Relaxed structures: Ag4Zn2Al

One point defect at a time was put into Ag4Zn2Al: Al vacancy; Zn-on-Al antisite; Ag interstitial. The perfect cell has 28 atoms. Its lattice was held, and the atoms relaxed.

Ag4Zn2Al (Cmmm), relaxed in PBEsol:
{"group": "Cmmm", "cell": {"a": 6.786, "b": 8.388, "c": 4.066}, "sites": [["Ag", "4e", 0.25, 0.25, 0], ["Ag", "4h", 0.2118, 0.5, 0.5], ["Al", "2a", 0, 0, 0], ["Zn", "4j", 0, 0.2287, 0.5]]}

A neutral Al vacancy in Ag4Zn2Al (Cmmm), 28-atom cell, relaxed in PBEsol:
{"group": "Fmm2", "cell": {"a": 13.573, "b": 16.775, "c": 8.133}, "sites": [["Ag", "8d", 0.1496, 0, 0.7001], ["Ag", "8d", 0.1553, 0, 0.306], ["Ag", "16e", 0.1041, 0.2468, 0.2436], ["Ag", "16e", 0.1099, 0.1371, 0.4998], ["Ag", "16e", 0.1428, 0.0895, 0.0023], ["Al", "4a", 0, 0, 0.4989], ["Al", "8b", 0.25, 0.25, 0.4981], ["Zn", "8c", 0, 0.1048, 0.2217], ["Zn", "8c", 0, 0.1111, 0.781], ["Zn", "16e", 0.2474, 0.1379, 0.7501]]}

A neutral Zn-on-Al antisite in Ag4Zn2Al (Cmmm), 28-atom cell, relaxed in PBEsol:
{"group": "Fmmm", "cell": {"a": 8.133, "b": 13.573, "c": 16.775}, "sites": [["Ag", "16k", 0.25, 0.1056, 0.25], ["Ag", "16m", 0, 0.1219, 0.3727], ["Ag", "16m", 0, 0.1264, 0.1237], ["Ag", "16o", 0.2439, 0.1447, 0.5], ["Al", "4b", 0, 0, 0.5], ["Al", "8c", 0, 0.25, 0.25], ["Zn", "4a", 0, 0, 0], ["Zn", "16j", 0.25, 0.25, 0.1358], ["Zn", "16n", 0.2456, 0, 0.1127]]}
